WRu3 (I4/mmm)

The starting structure is a calculated one from the Open Quantum Materials Database.

Method
The geometry is from r2SCAN (our DFT code, 500 eV cutoff) under symmetry constraints. Values from the hybrid HSE06 (our DFT code) follow a separate relaxation.

Computing times, on virtual CPUs of a shared AMD EPYC server
Method | k-points | One run
r2SCAN (our DFT code) | 13×13×13 | 54 s on 1 CPU
SCAN+rVV10 (VASP) | 13×13×13 | not given
r2SCAN+SOC (our DFT code) | 13×13×13 | 1.9 min on 1 CPU
HSE06 (our DFT code) | 11×11×11 | 39 s on 8 CPUs
One run is the wall time to compute the 4-atom cell from scratch, at fixed geometry with those k-points, plus any analysis of its bands, orbitals and charges, which differs between methods.

The plasma energy is the unscreened one, from the bands' slopes on the Fermi surface, which was sampled on a fine grid of its own, and not on the k-mesh. It is not the plasmon's energy, which is shifted by transitions between bands. Among metals that have been measured, Drude fits to optical data mostly come within 10% of such values for simple and noble metals. They are up to about 40% lower for transition metals and their compounds, and lower still for strongly correlated ones. The mean over directions is a root mean square. Spin-orbit coupling can matter with W: in tests on metals with 5d elements, it lowered the plasma energy by 5% typically and 17% at most. The resistivity is only the part that phonons cause in a perfect, ordered crystal, by the Boltzmann equation with harmonic phonons and no thermal expansion. In tests, half of 74 compounds measured 1.1 to 2 times r2SCAN's value, or 1.2 to 2.1 times PBEsol's, in part from their defects. A quarter measured more, carbides often several times as much, and a few about a third less than was computed. Spin-orbit coupling is left out, and can matter with W: in tests with Ta, W, Re, Ir and Pt, leaving it out put the resistivity 4 to 36% low. The mean over directions is the inverse of the mean conductivity, and is near a polycrystal's value. HSE06 tends to make a metal's bands too wide and its moments too large, so a GGA is often nearer to measurement.

Properties
Method | Formation energy (eV/atom) | Volume per atom (Å³) | Resistivity from phonons at 300 K (mean over directions), in μΩ cm | Drude plasma energy (mean over directions), in eV
r2SCAN | 0.027 | 14.11 | 14.4 | 6.91
HSE06 | 0.008 | 13.87 | n/a | n/a

It has no band gap in r2SCAN, and the states at the Fermi level are mainly Ru d. It has none in HSE06 either.

Stability
At 0 K, r2SCAN finds no imaginary vibration in a supercell of 500 atoms. In r2SCAN it is unstable against its elements.

Structure
The crystal is tetragonal (I4/mmm). Its primitive cell in POSCAR format:
WRu3
1.0
-1.9142 1.9142 3.8504
1.9142 -1.9142 3.8504
1.9142 1.9142 -3.8504
Ru W
3 1
Direct
0.5 0.5 0
0.75 0.25 0.5
0.25 0.75 0.5
0 0 0